Ce4MgZnO8 (C2/m)

Ce4MgZnO8 was derived from Ce2ZnO4 (Cmce; itself made from La2CuO4 by substitution) by replacing 50% of the Zn by Mg in an ordered pattern.

We optimised the atoms and lattice with plane-wave PBEsol in VASP, keeping the symmetry. For comparison we relaxed it with the machine-learned potential SevenNet-l3i5+D3(BJ).

Computing times, on virtual CPUs of a shared server
Method | k-points | One run
PBEsol (VASP) | 5×5×5 | 4.8 min on 16 CPUs
SevenNet-l3i5+D3(BJ) | n/a | 1 s on 1 CPU
One run is the wall time to compute the 14-atom cell from scratch, at fixed geometry with those k-points, plus any analysis of its bands, orbitals and charges, which differs between methods.

A machine-learned potential finds that this structure, once disturbed, distorts and gains at least 9 meV per atom. PBEsol often misses the gap of magnetic compounds like this one. Bulk Ce4MgZnO8 was computed with parallel spins. At its relaxed geometry under PBEsol, one antiparallel start ends about 35 meV per magnetic atom higher, and no other order was tried.

Method | Formation energy (eV/atom) | Spin moment per atom (μB) | Volume per atom (Å³)
PBEsol | −2.912 | 0.29 | 13.10
SevenNet-l3i5+D3(BJ) | −2.887 | n/a | 13.40

It has no band gap in PBEsol. PBEsol in the program GPAW has no result, as it didn't converge within the allowed steps. PBEsol+D3(BJ) in the program GPAW has no result, as it didn't converge within the allowed steps.

At 0 K, SevenNet-l3i5+D3(BJ) finds it unstable, with imaginary vibration at the zone centre (down to 69i cm⁻¹).

data_Ce4MgZnO8
_symmetry_space_group_name_H-M 'C2/m'
_symmetry_Int_Tables_number 12
_cell_length_a 11.953
_cell_length_b 5.474
_cell_length_c 5.605
_cell_angle_alpha 90
_cell_angle_beta 90.13
_cell_angle_gamma 90
loop_
_atom_site_label
_atom_site_fract_x
_atom_site_fract_y
_atom_site_fract_z
O1 0.0192 0.2486 0.2474
O2 0.8211 0 0.0683
O3 0.3164 0 0.4277
Mg1 0 0 0
Zn1 0 0.5 0.5
Ce1 0.362 0 0.0132
Ce2 0.1363 0 0.5124